Crystal record: LuAlSi2O7 (C2)

LuAlSi2O7 was built from Lu2Si2O7 (C2/m) by replacing 50% of the Lu by Al in an ordered pattern.

Method
r2SCAN: meta-GGA DFT (our DFT code), gave the structure
HSE06: hybrid DFT (VASP), at the r2SCAN geometry
PBEsol: plane-wave DFT (our DFT code), relaxed for itself

Computing times, on virtual CPUs of a shared AMD EPYC server
Method | k-points | One run
r2SCAN (our DFT code) | 5×5×5 | 54 s on 1 CPU
PBEsol (our DFT code) | 5×5×5 | 37 s on 1 CPU
r2SCAN+D3(BJ)-ATM (our DFT code) | 5×5×5 | 25 s on 1 CPU
TASK (VASP) | 5×5×5 | not given
HISS+SOC (our DFT code) | 3×3×3 | 2.7 min on 2 CPUs
HSE06 (VASP) | 3×3×3 | not given
HSE06+BSE (VASP) | 4×4×5 | not given
One run is the wall time to compute the 11-atom cell from scratch, at fixed geometry with those k-points, plus any analysis of its bands, orbitals and charges, which differs between methods. The time of a method with +BSE in its name includes its semilocal bands and screening, but not the run whose gap it borrows.

Structure
The crystal is monoclinic (C2). Its primitive cell in POSCAR format:
LuAlSi2O7
1.0
3.2261 -4.0997 0.0306
3.2261 4.0997 0.0306
-0.891 0 4.4708
O Si Al Lu
7 2 1 1
Direct
0.0726 0.9274 0.5
0.3781 0.3906 0.7302
0.6094 0.6219 0.2698
0.0241 0.3562 0.227
0.8743 0.5722 0.7961
0.6438 0.9759 0.773
0.4278 0.1257 0.2039
0.2246 0.2193 0.4152
0.7807 0.7754 0.5848
0.6785 0.3215 0
0.2861 0.7139 0

Properties
Property | r2SCAN | HSE06 | PBEsol
Band gap (eV) | 5.56 | 6.72 | 4.78
Formation energy (eV/atom) | −3.285 | n/a | −3.087
Volume per atom (Å³) | 10.77 | n/a | 10.80
Mean static permittivity | 10.3 | n/a | 10.5
Bulk modulus (GPa) | n/a | n/a | 162
Harmonic-mean electron mass (m_e) | 0.472 | n/a | 0.446

In r2SCAN the gap is nearly direct; the valence edge is mainly O p. TASK in the program GPAW has no result, as it didn't converge within the allowed steps.

Stability
At 0 K, r2SCAN finds no imaginary vibration at the zone centre.